Relaxed structures: BeCdSn2P4

In BeCdSn2P4, a fraction x of the Sn atoms was replaced by Si. Every composition used one cell of 8 atoms with 2 of these sites, and the atoms and the lattice relaxed.

BeCdSn2P4 (I-4), relaxed in r2SCAN (VASP):
{"group": "I-4", "cell": {"a": 5.637, "c": 11.348}, "sites": [["Be", "2a", 0, 0, 0], ["Cd", "2d", 0, 0.5, 0.75], ["P", "8g", 0.2231, 0.2283, 0.1142], ["Sn", "2b", 0, 0, 0.5], ["Sn", "2c", 0, 0.5, 0.25]]}

BeCdSn2P4 (I-4), relaxed in PBEsol (VASP):
{"group": "I-4", "cell": {"a": 5.602, "c": 11.296}, "sites": [["Be", "2a", 0, 0, 0], ["Cd", "2d", 0, 0.5, 0.75], ["P", "8g", 0.2227, 0.2248, 0.114], ["Sn", "2b", 0, 0, 0.5], ["Sn", "2c", 0, 0.5, 0.25]]}

BeCdSn2P4 (I-4), relaxed in vdW-DF3-opt1 (Quantum ESPRESSO):
{"group": "I-4", "cell": {"a": 5.612, "c": 11.322}, "sites": [["Be", "2a", 0, 0, 0], ["Cd", "2d", 0, 0.5, 0.75], ["P", "8g", 0.2224, 0.2239, 0.114], ["Sn", "2b", 0, 0, 0.5], ["Sn", "2c", 0, 0.5, 0.25]]}

BeCdSn2P4 (I-4), relaxed in PBEsol+D3 (GPAW):
{"group": "I-4", "cell": {"a": 5.563, "c": 11.21}, "sites": [["Be", "2a", 0, 0, 0], ["Cd", "2d", 0, 0.5, 0.75], ["P", "8g", 0.2232, 0.2242, 0.1143], ["Sn", "2b", 0, 0, 0.5], ["Sn", "2c", 0, 0.5, 0.25]]}

BeCdSn2P4 (I-4), relaxed in MS2 (VASP):
{"group": "I-4", "cell": {"a": 5.623, "c": 11.339}, "sites": [["Be", "2a", 0, 0, 0], ["Cd", "2d", 0, 0.5, 0.75], ["P", "8g", 0.2221, 0.2273, 0.1138], ["Sn", "2b", 0, 0, 0.5], ["Sn", "2c", 0, 0.5, 0.25]]}

BeCdSn2P4 (I-4), relaxed in HSE06 (VASP):
{"group": "I-4", "cell": {"a": 5.625, "c": 11.325}, "sites": [["Be", "2a", 0, 0, 0], ["Cd", "2d", 0, 0.5, 0.75], ["P", "8g", 0.2226, 0.229, 0.1139], ["Sn", "2b", 0, 0, 0.5], ["Sn", "2c", 0, 0.5, 0.25]]}

BeCdSnSiP4 (I-4), relaxed in PBEsol (VASP):
{"group": "I-4", "cell": {"a": 5.44, "c": 11.043}, "sites": [["Be", "2a", 0, 0, 0], ["Cd", "2d", 0, 0.5, 0.75], ["P", "8g", 0.2455, 0.2457, 0.1057], ["Si", "2b", 0, 0, 0.5], ["Sn", "2c", 0, 0.5, 0.25]]}

BeCdSnSiP4 (I-4), relaxed in vdW-DF3-opt1 (Quantum ESPRESSO):
{"group": "I-4", "cell": {"a": 5.45, "c": 11.088}, "sites": [["Be", "2a", 0, 0, 0], ["Cd", "2d", 0, 0.5, 0.75], ["P", "8g", 0.2443, 0.7554, 0.894], ["Si", "2b", 0, 0, 0.5], ["Sn", "2c", 0, 0.5, 0.25]]}

BeCdSnSiP4 (I-4), relaxed in PBEsol+D3 (GPAW):
{"group": "I-4", "cell": {"a": 5.411, "c": 10.956}, "sites": [["Be", "2a", 0, 0, 0], ["Cd", "2d", 0, 0.5, 0.75], ["P", "8g", 0.2448, 0.7546, 0.8939], ["Si", "2b", 0, 0, 0.5], ["Sn", "2c", 0, 0.5, 0.25]]}

BeCdSnSiP4 (I-4), relaxed in MS2 (VASP):
{"group": "I-4", "cell": {"a": 5.442, "c": 11.123}, "sites": [["Be", "2a", 0, 0, 0], ["Cd", "2d", 0, 0.5, 0.75], ["P", "8g", 0.2457, 0.2485, 0.1057], ["Si", "2b", 0, 0, 0.5], ["Sn", "2c", 0, 0.5, 0.25]]}

BeCdSi2P4 (I-4), relaxed in r2SCAN (VASP):
{"group": "I-4", "cell": {"a": 5.374, "c": 10.458}, "sites": [["Be", "2a", 0, 0, 0], ["Cd", "2d", 0, 0.5, 0.75], ["P", "8g", 0.2257, 0.2675, 0.1144], ["Si", "2b", 0, 0, 0.5], ["Si", "2c", 0, 0.5, 0.25]]}

BeCdSi2P4 (I-4), relaxed in PBEsol (VASP):
{"group": "I-4", "cell": {"a": 5.345, "c": 10.442}, "sites": [["Be", "2a", 0, 0, 0], ["Cd", "2d", 0, 0.5, 0.75], ["P", "8g", 0.2249, 0.2642, 0.114], ["Si", "2b", 0, 0, 0.5], ["Si", "2c", 0, 0.5, 0.25]]}

BeCdSi2P4 (I-4), relaxed in vdW-DF3-opt1 (Quantum ESPRESSO):
{"group": "I-4", "cell": {"a": 5.359, "c": 10.489}, "sites": [["Be", "2a", 0, 0, 0], ["Cd", "2d", 0, 0.5, 0.75], ["P", "8g", 0.2245, 0.2625, 0.1141], ["Si", "2b", 0, 0, 0.5], ["Si", "2c", 0, 0.5, 0.25]]}

BeCdSi2P4 (I-4), relaxed in PBEsol+D3 (GPAW):
{"group": "I-4", "cell": {"a": 5.315, "c": 10.39}, "sites": [["Be", "2a", 0, 0, 0], ["Cd", "2d", 0, 0.5, 0.75], ["P", "8g", 0.2251, 0.2629, 0.1141], ["Si", "2b", 0, 0, 0.5], ["Si", "2c", 0, 0.5, 0.25]]}

BeCdSi2P4 (I-4), relaxed in HSE06 (VASP):
{"group": "I-4", "cell": {"a": 5.364, "c": 10.451}, "sites": [["Be", "2a", 0, 0, 0], ["Cd", "2d", 0, 0.5, 0.75], ["P", "8g", 0.225, 0.2672, 0.1141], ["Si", "2b", 0, 0, 0.5], ["Si", "2c", 0, 0.5, 0.25]]}
